Computed properties of Ta2NbTe4 (Pm)

Ta2NbTe4 was built from Nb3Te4 (P63/m) by replacing 66.7% of the Nb by Ta in an ordered pattern.

Structure relaxed by r2SCAN in the program VASP. Also run on that structure: optB88-vdW (VASP). Relaxed separately: PBEsol (GPAW) and the machine-learned potential PET-OMat-S.

Computing times, on virtual CPUs of a shared Intel Xeon server
Method | k-points | One run
r2SCAN (VASP) | 3×3×8 | not given
r2SCAN (GPAW) | 3×3×8 | 14 min on 8 CPUs
PBEsol (GPAW) | 3×3×8 | 2.3 min on 6 CPUs
optB88-vdW (VASP) | 3×3×8 | not given
SCAN (VASP) | 3×3×8 | not given
OFR2 (VASP) | 3×3×8 | not given
PET-OMat-S | n/a | under 1 s on 1 CPU
PBEsol+DMFT (w2dynamics) | 10×4×4 | not given
One run is the wall time to compute the 14-atom cell from scratch, at fixed geometry with those k-points, plus any analysis of its bands, orbitals and charges, which differs between methods. DMFT's k-points and times are for primitive cells, which can have fewer atoms, and one run covers its bands and all the iterations of its loop.

The density of states is a broadened average over interpolated bands, and can be 20% or more from the value at the Fermi level itself.

Monoclinic, Pm (No. 6), with a = 10.787 Å, b = 3.645 Å, c = 10.799 Å, β = 120.0°
Ta 1b (0.0982, 1/2, 0.6103), 1a (0.4874, 0, 0.0983), 1b (0.3903, 1/2, 0.4881), 1a (0.6093, 0, 0.5109)
Nb 1a (0.9019, 0, 0.3891), 1b (0.5124, 1/2, 0.9013)
Te 1b (0.6658, 1/2, 0.3331), 1a (0.3330, 0, 0.6664), 1b (0.2713, 1/2, 0.9350), 1a (0.7278, 0, 0.0666), 1a (0.3358, 0, 0.2706), 1b (0.6639, 1/2, 0.7280), 1b (0.0679, 1/2, 0.3391), 1a (0.9349, 0, 0.6633)

At 0 K, PET-OMat-S finds no imaginary vibration in a supercell of 56 atoms.

Property | Method and value
Formation energy (eV/atom) | r2SCAN gives −0.417, PBEsol gives −0.385, PET-OMat-S gives −0.357
Volume per atom (Å³) | r2SCAN gives 26.28, PBEsol gives 25.03, PET-OMat-S gives 26.46
Bulk modulus (GPa) | PET-OMat-S gives 59
Density of states within 0.4 eV of E_F (states/eV per atom) | r2SCAN gives 0.39, PBEsol gives 0.40, optB88-vdW gives 0.45

It has no band gap in r2SCAN, and the states at the Fermi level are mainly Ta d and Nb d. Dynamical mean-field theory (PBEsol+DMFT in w2dynamics; U = 3 eV and J = 0.48 eV on Nb d; a static U of 2 eV on Te p) describes the paramagnet at 600 K. Such results depend on U and J, and some true Mott insulators stay metals. The paramagnet is a Fermi liquid. It has a mass enhancement of 1.0 and no large unscreened d moment.